Relaxed structures: NaAcFeH6

One point defect at a time was put into NaAcFeH6: Na vacancy; Na-on-Fe antisite; Ac vacancy. The perfect cell has 54 atoms. Its lattice was held, and the atoms relaxed.

A neutral Na vacancy in NaAcFeH6 (P3m1), 54-atom cell, spin-polarized, relaxed in r2SCAN:
{"group": "P31m", "cell": {"a": 8.544, "c": 8.911}, "sites": [["Ac", "3c", 0, 0.3256, 0.759], ["Ac", "3c", 0, 0.3266, 0.2479], ["Fe", "3c", 0, 0.659, 0.9052], ["Fe", "3c", 0, 0.6653, 0.4046], ["H", "3c", 0, 0.4993, 0.0035], ["H", "3c", 0, 0.505, 0.5031], ["H", "3c", 0, 0.815, 0.8081], ["H", "3c", 0, 0.8183, 0.3034], ["H", "6d", 0.1515, 0.6642, 0.3], ["H", "6d", 0.1524, 0.6621, 0.7995], ["H", "6d", 0.1588, 0.8245, 0.5047], ["H", "6d", 0.16, 0.8177, 0.0042], ["Na", "1a", 0, 0, 0.4958], ["Na", "2b", "1/3", "2/3", 0.4978], ["Na", "2b", "1/3", "2/3", 0.9972]]}

A neutral Na vacancy in NaAcFeH6 (P3m1), 54-atom cell, spin-polarized, relaxed in PBEsol:
{"group": "P31m", "cell": {"a": 8.457, "c": 8.837}, "sites": [["Ac", "3c", 0, 0.3262, 0.759], ["Ac", "3c", 0, 0.3265, 0.2478], ["Fe", "3c", 0, 0.6593, 0.9051], ["Fe", "3c", 0, 0.6652, 0.4041], ["H", "3c", 0, 0.4981, 0.003], ["H", "3c", 0, 0.5031, 0.501], ["H", "3c", 0, 0.8181, 0.812], ["H", "3c", 0, 0.8186, 0.3033], ["H", "6d", 0.1516, 0.6638, 0.2994], ["H", "6d", 0.1527, 0.6628, 0.7987], ["H", "6d", 0.1595, 0.8202, 0.0036], ["H", "6d", 0.1604, 0.8255, 0.5034], ["Na", "1a", 0, 0, 0.5], ["Na", "2b", "1/3", "2/3", 0.0007], ["Na", "2b", "1/3", "2/3", 0.5015]]}

A neutral Na-on-Fe antisite in NaAcFeH6 (P3m1), 54-atom cell, spin-polarized, relaxed in r2SCAN:
{"group": "P31m", "cell": {"a": 8.544, "c": 8.911}, "sites": [["Ac", "3c", 0, 0.6527, 0.2544], ["Ac", "3c", 0, 0.6564, 0.7522], ["Fe", "1a", 0, 0, 0.8668], ["Fe", "2b", "1/3", "2/3", 0.4202], ["Fe", "2b", "1/3", "2/3", 0.9191], ["H", "3c", 0, 0.1555, 0.7623], ["H", "3c", 0, 0.2014, 0.251], ["H", "3c", 0, 0.7853, 0.5017], ["H", "3c", 0, 0.8458, 0.9746], ["H", "6d", 0.1675, 0.6487, 0.5156], ["H", "6d", 0.1714, 0.6621, 0.0152], ["H", "6d", 0.1833, 0.512, 0.8166], ["H", "6d", 0.1882, 0.5128, 0.3177], ["Na", "1a", 0, 0, 0.4089], ["Na", "3c", 0, 0.3143, 0.0029], ["Na", "3c", 0, 0.3229, 0.4997]]}

A neutral Na-on-Fe antisite in NaAcFeH6 (P3m1), 54-atom cell, spin-polarized, relaxed in PBEsol:
{"group": "P31m", "cell": {"a": 8.457, "c": 8.837}, "sites": [["Ac", "3c", 0, 0.6514, 0.2552], ["Ac", "3c", 0, 0.6559, 0.7523], ["Fe", "1a", 0, 0, 0.8663], ["Fe", "2b", "1/3", "2/3", 0.4193], ["Fe", "2b", "1/3", "2/3", 0.9184], ["H", "3c", 0, 0.1552, 0.7615], ["H", "3c", 0, 0.2027, 0.2536], ["H", "3c", 0, 0.7809, 0.5024], ["H", "3c", 0, 0.8473, 0.976], ["H", "6d", 0.1657, 0.6502, 0.5142], ["H", "6d", 0.1688, 0.6612, 0.0124], ["H", "6d", 0.1829, 0.5114, 0.8162], ["H", "6d", 0.1876, 0.5121, 0.316], ["Na", "1a", 0, 0, 0.416], ["Na", "3c", 0, 0.3148, 0.0066], ["Na", "3c", 0, 0.3237, 0.5027]]}

A neutral Ac vacancy in NaAcFeH6 (P3m1), 54-atom cell, spin-polarized, relaxed in r2SCAN:
{"group": "P31m", "cell": {"a": 8.544, "c": 8.911}, "sites": [["Ac", "1a", 0, 0, 0.7642], ["Ac", "2b", "1/3", "2/3", 0.2454], ["Ac", "2b", "1/3", "2/3", 0.7553], ["Fe", "3c", 0, 0.3383, 0.8986], ["Fe", "3c", 0, 0.3517, 0.4142], ["H", "3c", 0, 0.1827, 0.9962], ["H", "3c", 0, 0.1943, 0.5101], ["H", "3c", 0, 0.4965, 0.8014], ["H", "3c", 0, 0.5001, 0.3031], ["H", "6d", 0.1411, 0.3375, 0.3111], ["H", "6d", 0.1509, 0.3354, 0.7955], ["H", "6d", 0.1581, 0.4926, 0.0044], ["H", "6d", 0.1667, 0.5163, 0.4979], ["Na", "3c", 0, 0.6925, 0.0131], ["Na", "3c", 0, 0.694, 0.4859]]}

A neutral Ac vacancy in NaAcFeH6 (P3m1), 54-atom cell, spin-polarized, relaxed in PBEsol:
{"group": "P31m", "cell": {"a": 8.457, "c": 8.837}, "sites": [["Ac", "1a", 0, 0, 0.7525], ["Ac", "2b", "1/3", "2/3", 0.2536], ["Ac", "2b", "1/3", "2/3", 0.7482], ["Fe", "3c", 0, 0.3379, 0.8943], ["Fe", "3c", 0, 0.3541, 0.4206], ["H", "3c", 0, 0.1817, 0.992], ["H", "3c", 0, 0.1902, 0.5086], ["H", "3c", 0, 0.4988, 0.3044], ["H", "3c", 0, 0.501, 0.8045], ["H", "6d", 0.132, 0.333, 0.3103], ["H", "6d", 0.1551, 0.3345, 0.7975], ["H", "6d", 0.1571, 0.4916, 0.0009], ["H", "6d", 0.1738, 0.5196, 0.4994], ["Na", "3c", 0, 0.6913, 0.0172], ["Na", "3c", 0, 0.6933, 0.4856]]}
